CuAlNBr (R3m)

CuAlNBr was derived from AgAlNCl (R3m; itself made from ZnO by substitution) by replacing Ag by Cu, then replacing Cl by Br.

Method
GPAW relaxed the cell in PBEsol, with GPAW's PBE PAW data sets, plane waves to 850 eV, Gaussian smearing of 0.1 eV. A copy was also relaxed with the machine-learned potential PET-OMat-S and PBE (VASP).

Computing times, on virtual CPUs of a shared server
Method | k-points | One run
PBEsol (GPAW) | 13×13×13 | 3.9 min on 8 CPUs
PBE (VASP) | 13×13×13 | not given
MS2 (VASP) | 13×13×13 | not given
PET-OMat-S | n/a | under 1 s on 1 CPU
One run is the wall time to compute the 4-atom cell from scratch, at fixed geometry with those k-points, plus any analysis of its bands, orbitals and charges, which differs between methods.

A machine-learned potential finds that this structure, once disturbed, distorts and gains at least 77 meV per atom. The density of states is a broadened average over interpolated bands, and can be 20% or more from the value at the Fermi level itself. The formation energy's elemental references include the Br2 molecule. The Fermi velocity is from interpolated bands, which at times puts it 10 to 20% too low.

Structure
{"space_group": "R3m (No. 160, hexagonal axes)", "abc_angstrom": [3.445, 3.445, 19.215], "angles": [90, 90, 120], "sites": [["N", "3a", 0, 0, 0.6322], ["Al", "3a", 0, 0, 0.5386], ["Br", "3a", 0, 0, 0.117], ["Cu", "3a", 0, 0, 0.9623]]}

Properties
Property | Method and value
Formation energy (eV/atom) | PBEsol gives 0.031, PET-OMat-S gives 0.025, PBE gives 0.074
Volume per atom (Å³) | PBEsol gives 16.46, PET-OMat-S gives 17.20, PBE gives 18.25
Bulk modulus (GPa) | PET-OMat-S gives 44
Density of states at E_F (states/eV per atom) | PBEsol gives 0.39, PBE gives 0.40
Mean Fermi velocity (10⁵ m/s) | PBEsol gives 3.3, PBE gives 2.6

It has no band gap in PBEsol.

Stability
At 0 K, PET-OMat-S finds it unstable, with imaginary vibration in a supercell of 16 atoms (down to 59i cm⁻¹). In PBEsol it is unstable against its elements.